Relaxed structures: In5PAs4

Films of In5PAs4 with (100) faces were cut to different thicknesses. Each has the bulk's composition, and bare surfaces. Indices refer to the conventional cell of the ordered crystal (I-4). On the cubic axes of the simpler crystal in which P and As aren't told apart, (100) is of the type {310}. The in-plane lattice was held at the bulk's, and all atoms relaxed.

The (100) surface of In5PAs4 (I-4), 4.8 Å film, relaxed in PBEsol:
10
Lattice="6.0457 0 0 0 9.5565 0 0 0 16.8563" pbc="T T F"
In 4.135 1.083 5.871
As 4.55 5.276 6.344
As 2.738 3.643 6.68
In 3.601 7.106 7.971
P 4.223 0 8.428
In 0.492 4.778 8.428
In 3.601 2.451 8.885
As 2.738 5.913 10.176
As 4.55 4.28 10.513
In 4.135 8.473 10.985

The (100) surface of In5PAs4 (I-4), 9.6 Å film, relaxed in PBEsol:
20
Lattice="6.0457 0 0 0 9.5565 0 0 0 21.6345" pbc="T T F"
As 3.781 5.071 6.684
As 1.979 3.403 7.174
In 0.961 0.214 7.355
In 3.27 7.293 7.993
In 5.922 4.663 8.334
P 4.471 9.524 8.384
In 3.018 2.005 9.216
As 1.095 6.799 9.389
As 4.545 3.76 10.453
In 5.719 8.772 10.513
In 2.696 5.562 11.122
As 1.522 1.019 11.182
As 4.118 7.535 12.246
In 6.041 2.773 12.419
In 2.9 0.115 13.301
P 1.449 4.81 13.25
In 0.248 7.042 13.641
In 3.984 4.565 14.28
As 5.002 1.375 14.46
As 0.758 9.264 14.951

The (100) surface of In5PAs4 (I-4), 14.3 Å film, relaxed in PBEsol:
30
Lattice="6.0457 0 0 0 9.5565 0 0 0 26.4128" pbc="T T F"
In 5.487 2.176 6.459
As 3.96 5.031 6.699
As 2.128 3.394 7.259
In 3.447 7.297 7.986
P 4.569 0.025 8.221
In 0.048 4.735 8.479
In 3.077 1.894 9.292
As 1.377 6.77 9.478
In 5.914 8.803 10.252
As 4.624 3.728 10.436
As 1.538 1.003 11.256
In 3.012 5.662 11.288
As 4.527 7.652 12.182
In 0.091 2.882 12.386
In 3.02 0 13.206
P 1.581 4.778 13.206
In 0.091 6.674 14.026
As 4.527 1.905 14.231
In 3.012 3.895 15.124
As 1.538 8.554 15.157
As 4.624 5.829 15.976
In 5.914 0.753 16.16
As 1.377 2.786 16.935
In 3.077 7.663 17.121
In 0.048 4.822 17.934
P 4.569 9.531 18.192
In 3.447 2.259 18.427
As 2.128 6.162 19.154
As 3.96 4.526 19.713
In 5.487 7.38 19.954

The (100) surface of In5PAs4 (I-4), 19.1 Å film, relaxed in PBEsol:
40
Lattice="6.0457 0 0 0 9.5565 0 0 0 31.191" pbc="T T F"
In 5.493 2.144 6.493
As 3.953 5.022 6.685
As 2.117 3.389 7.249
In 3.447 7.278 7.984
P 4.573 9.555 8.244
In 0.034 4.732 8.471
In 3.068 1.878 9.274
As 1.376 6.758 9.474
In 5.92 8.778 10.282
As 4.596 3.725 10.419
As 1.538 1.007 11.246
In 2.986 5.652 11.304
As 4.538 7.606 12.21
In 0.087 2.901 12.351
P 1.544 4.794 13.228
In 3.032 9.53 13.171
In 0.054 6.671 14.132
As 4.535 1.896 14.177
In 3.008 3.842 15.082
As 1.534 8.606 15.129
In 6.031 0.936 16.109
As 4.557 5.728 16.062
As 1.512 2.882 17.014
In 3.077 7.664 17.059
In 0.009 4.805 18.02
P 4.567 9.541 17.963
In 3.11 1.877 18.84
As 1.515 6.729 18.981
As 4.561 3.771 19.945
In 6.009 8.683 19.887
As 1.573 1.053 20.772
In 2.897 5.557 20.909
As 4.399 7.577 21.717
In 0.045 2.901 21.917
In 3.056 0.046 22.72
P 1.55 4.78 22.947
In 0.424 7.057 23.207
As 5.14 1.389 23.942
As 0.931 9.313 24.506
In 2.471 2.634 24.698
